Relaxed structures: GeSiO4

Films of GeSiO4 with (010) faces were cut to different thicknesses. Each has the bulk's composition, and bare surfaces. Indices refer to the conventional cell of the ordered crystal (Cmmm). On the tetragonal axes of the simpler crystal in which Si and Ge aren't told apart, (010) is of the type {110}. The in-plane lattice was held at the bulk's, and all atoms relaxed.

The (010) surface of GeSiO4 (Cmmm), 6.2 Å film, relaxed in PBE (GPAW):
12
Lattice="2.8091 0 0 0 6.144 0 0 0 18.392" pbc="T T F"
O 1.405 3.072 6.369
Si 0 3.072 7.335
O 0 1.194 7.484
O 0 4.95 7.484
Ge 1.405 0 7.884
O 1.405 3.072 8.693
O 1.405 0 9.699
Ge 1.405 3.072 10.508
O 0 1.878 10.908
O 0 4.266 10.908
Si 0 0 11.057
O 1.405 0 12.023

The (010) surface of GeSiO4 (Cmmm), 9.3 Å film, relaxed in PBE (GPAW):
18
Lattice="2.8091 0 0 0 6.144 0 0 0 21.4928" pbc="T T F"
O 1.405 3.072 6.484
O 0 1.187 7.469
Si 0 3.072 7.478
O 0 4.957 7.469
Ge 1.405 0 7.759
O 1.405 3.072 8.803
O 1.405 0 9.601
Si 0 0 10.746
O 0 1.788 10.746
Ge 1.405 3.072 10.746
O 0 4.356 10.746
O 1.405 0 11.892
O 1.405 3.072 12.69
Ge 1.405 0 13.734
O 0 1.187 14.024
Si 0 3.072 14.015
O 0 4.957 14.024
O 1.405 3.072 15.009

The (010) surface of GeSiO4 (Cmmm), 12.4 Å film, relaxed in PBE (GPAW):
24
Lattice="2.8091 0 0 0 6.144 0 0 0 24.5936" pbc="T T F"
O 1.405 3.072 6.414
Si 0 3.072 7.4
O 0 1.188 7.466
O 0 4.956 7.466
Ge 1.405 0 7.8
O 1.405 3.072 8.73
O 1.405 0 9.635
Ge 1.405 3.072 10.615
O 0 1.816 10.738
O 0 4.328 10.738
Si 0 0 10.841
O 1.405 0 11.938
O 1.405 3.072 12.656
Si 0 3.072 13.753
O 0 1.256 13.856
O 0 4.888 13.856
Ge 1.405 0 13.979
O 1.405 3.072 14.958
O 1.405 0 15.864
Ge 1.405 3.072 16.794
O 0 1.884 17.128
O 0 4.26 17.128
Si 0 0 17.194
O 1.405 0 18.18
